Relaxed structures: Ti2CSb

In Ti2CSb, every Ti atom was replaced by Zr, Nb or Hf. Each began in the structure of Ti2CSb, and the atoms and the lattice relaxed within its symmetry.

Ti2CSb (R-3m), relaxed in LDA (VASP):
{"group": "R-3m", "cell": {"a": 3.181, "c": 19.874}, "sites": [["C", "3a", 0, 0, 0], ["Sb", "3b", 0, 0, 0.5], ["Ti", "6c", 0, 0, 0.2803]]}

Ti2CSb (R-3m), relaxed in LAK (VASP):
{"group": "R-3m", "cell": {"a": 3.262, "c": 20.342}, "sites": [["C", "3a", 0, 0, 0], ["Sb", "3b", 0, 0, 0.5], ["Ti", "6c", 0, 0, 0.2806]]}

Ti2CSb (R-3m), relaxed in MS1 (VASP):
{"group": "R-3m", "cell": {"a": 3.225, "c": 20.167}, "sites": [["C", "3a", 0, 0, 0], ["Sb", "3b", 0, 0, 0.5], ["Ti", "6c", 0, 0, 0.28]]}

Zr2CSb (R-3m), relaxed in PBEsol (our DFT code):
{"group": "R-3m", "cell": {"a": 3.405, "c": 21.175}, "sites": [["C", "3a", 0, 0, 0], ["Sb", "3b", 0, 0, 0.5], ["Zr", "6c", 0, 0, 0.2767]]}

Zr2CSb (R-3m), relaxed in LDA (VASP):
{"group": "R-3m", "cell": {"a": 3.39, "c": 21.039}, "sites": [["C", "3a", 0, 0, 0], ["Sb", "3b", 0, 0, 0.5], ["Zr", "6c", 0, 0, 0.2766]]}

Zr2CSb (R-3m), relaxed in LAK (VASP):
{"group": "R-3m", "cell": {"a": 3.498, "c": 21.315}, "sites": [["C", "3a", 0, 0, 0], ["Sb", "3b", 0, 0, 0.5], ["Zr", "6c", 0, 0, 0.277]]}

Zr2CSb (R-3m), relaxed in MS1 (VASP):
{"group": "R-3m", "cell": {"a": 3.433, "c": 21.281}, "sites": [["C", "3a", 0, 0, 0], ["Sb", "3b", 0, 0, 0.5], ["Zr", "6c", 0, 0, 0.2768]]}

Nb2CSb (R-3m), relaxed in LDA (VASP):
{"group": "R-3m", "cell": {"a": 3.266, "c": 20.283}, "sites": [["C", "3a", 0, 0, 0], ["Nb", "6c", 0, 0, 0.2783], ["Sb", "3b", 0, 0, 0.5]]}

Nb2CSb (R-3m), relaxed in LAK (VASP):
{"group": "R-3m", "cell": {"a": 3.391, "c": 20.394}, "sites": [["C", "3a", 0, 0, 0], ["Nb", "6c", 0, 0, 0.2801], ["Sb", "3b", 0, 0, 0.5]]}

Nb2CSb (R-3m), relaxed in MS1 (VASP):
{"group": "R-3m", "cell": {"a": 3.274, "c": 20.52}, "sites": [["C", "3a", 0, 0, 0], ["Nb", "6c", 0, 0, 0.2791], ["Sb", "3b", 0, 0, 0.5]]}

Hf2CSb (R-3m), relaxed in LDA (VASP):
{"group": "R-3m", "cell": {"a": 3.359, "c": 20.675}, "sites": [["C", "3a", 0, 0, 0], ["Hf", "6c", 0, 0, 0.2772], ["Sb", "3b", 0, 0, 0.5]]}

Hf2CSb (R-3m), relaxed in LAK (VASP):
{"group": "R-3m", "cell": {"a": 3.455, "c": 20.884}, "sites": [["C", "3a", 0, 0, 0], ["Hf", "6c", 0, 0, 0.2774], ["Sb", "3b", 0, 0, 0.5]]}

Hf2CSb (R-3m), held on the lattice of Ti2CSb, relaxed in r2SCAN (our DFT code):
{"group": "R-3m", "cell": {"a": 3.233, "c": 20.139}, "sites": [["C", "3a", 0, 0, 0], ["Hf", "6c", 0, 0, 0.2749], ["Sb", "3b", 0, 0, 0.5]]}

Hf2CSb (R-3m), held on the lattice of Ti2CSb, relaxed in PBEsol (our DFT code):
{"group": "R-3m", "cell": {"a": 3.197, "c": 20.071}, "sites": [["C", "3a", 0, 0, 0], ["Hf", "6c", 0, 0, 0.2746], ["Sb", "3b", 0, 0, 0.5]]}

Hf2CSb (R-3m), held on the lattice of Ti2CSb, relaxed in LDA (VASP):
{"group": "R-3m", "cell": {"a": 3.181, "c": 19.879}, "sites": [["C", "3a", 0, 0, 0], ["Hf", "6c", 0, 0, 0.2746], ["Sb", "3b", 0, 0, 0.5]]}

Hf2CSb (R-3m), held on the lattice of Ti2CSb, relaxed in LAK (VASP):
{"group": "R-3m", "cell": {"a": 3.262, "c": 20.341}, "sites": [["C", "3a", 0, 0, 0], ["Hf", "6c", 0, 0, 0.2755], ["Sb", "3b", 0, 0, 0.5]]}

Hf2CSb (R-3m), held on the lattice of Ti2CSb, relaxed in MS1 (VASP):
{"group": "R-3m", "cell": {"a": 3.225, "c": 20.165}, "sites": [["C", "3a", 0, 0, 0], ["Hf", "6c", 0, 0, 0.2751], ["Sb", "3b", 0, 0, 0.5]]}
